Relaxed structures: NiTi

In NiTi, a fraction x of the Ti atoms was replaced by Hf. Every composition used one cell of 18 atoms with 9 of these sites, and the atoms and the lattice relaxed.

NiTi (P31m), spin-polarized, relaxed in r2SCAN (VASP):
{"group": "P31m", "cell": {"a": 7.219, "c": 5.321}, "sites": [["Ni", "1a", 0, 0, 0.5503], ["Ni", "2b", "1/3", "2/3", 0.3559], ["Ni", "3c", 0, 0.3597, 0.0818], ["Ni", "3c", 0, 0.69, 0.8178], ["Ti", "1a", 0, 0, 0.0074], ["Ti", "2b", "1/3", "2/3", 0.897], ["Ti", "3c", 0, 0.3395, 0.5909], ["Ti", "3c", 0, 0.678, 0.2965]]}

Ni9HfTi8 (P31m), relaxed in PBEsol (VASP):
{"group": "P31m", "cell": {"a": 7.28, "c": 5.227}, "sites": [["Hf", "1a", 0, 0, 0.0083], ["Ni", "1a", 0, 0, 0.5283], ["Ni", "2b", "1/3", "2/3", 0.3695], ["Ni", "3c", 0, 0.3616, 0.0863], ["Ni", "3c", 0, 0.6797, 0.8074], ["Ti", "2b", "1/3", "2/3", 0.9], ["Ti", "3c", 0, 0.336, 0.5927], ["Ti", "3c", 0, 0.6664, 0.2965]]}

Ni9Hf4Ti5 (P31m), spin-polarized, relaxed in PBEsol (VASP):
{"group": "P31m", "cell": {"a": 7.298, "c": 5.524}, "sites": [["Hf", "1a", 0, 0, 0.9835], ["Hf", "3c", 0, 0.349, 0.5966], ["Ni", "1a", 0, 0, 0.5188], ["Ni", "2b", "1/3", "2/3", 0.358], ["Ni", "3c", 0, 0.3638, 0.0906], ["Ni", "3c", 0, 0.6774, 0.8153], ["Ti", "2b", "1/3", "2/3", 0.9279], ["Ti", "3c", 0, 0.6771, 0.2809]]}

Ni9Hf7Ti2 (Cm), unstable to distortion according to a learned potential, relaxed in PBEsol (VASP):
{"group": "Cm", "cell": {"a": 7.497, "b": 13.36, "c": 5.373, "beta": 90.93}, "sites": [["Hf", "2a", 0.169, 0.5, 0.4032], ["Hf", "2a", 0.3258, 0, 0.7297], ["Hf", "2a", 0.497, 0.5, 0.0247], ["Hf", "4b", 0.0029, 0.3304, 0.0902], ["Hf", "4b", 0.3333, 0.3287, 0.7031], ["Ni", "2a", 0.0122, 0, 0.4977], ["Ni", "2a", 0.1508, 0.5, 0.909], ["Ni", "2a", 0.3221, 0, 0.2292], ["Ni", "4b", 0.1717, 0.1717, 0.9064], ["Ni", "4b", 0.3524, 0.3423, 0.1945], ["Ni", "4b", 0.4856, 0.1598, 0.602], ["Ti", "4b", 0.1656, 0.1627, 0.3948]]}

NiHf (P31m), relaxed in r2SCAN (VASP):
{"group": "P31m", "cell": {"a": 7.619, "c": 5.626}, "sites": [["Hf", "1a", 0, 0, 0.9595], ["Hf", "2b", "1/3", "2/3", 0.9276], ["Hf", "3c", 0, 0.34, 0.6021], ["Hf", "3c", 0, 0.6758, 0.2798], ["Ni", "1a", 0, 0, 0.5125], ["Ni", "2b", "1/3", "2/3", 0.3849], ["Ni", "3c", 0, 0.3534, 0.0943], ["Ni", "3c", 0, 0.6825, 0.7995]]}

NiHf (P31m), relaxed in PBEsol (VASP):
{"group": "P31m", "cell": {"a": 7.633, "c": 5.496}, "sites": [["Hf", "1a", 0, 0, 0.9587], ["Hf", "2b", "1/3", "2/3", 0.9285], ["Hf", "3c", 0, 0.3372, 0.6035], ["Hf", "3c", 0, 0.672, 0.2784], ["Ni", "1a", 0, 0, 0.4926], ["Ni", "2b", "1/3", "2/3", 0.4023], ["Ni", "3c", 0, 0.3478, 0.0983], ["Ni", "3c", 0, 0.6795, 0.7902]]}
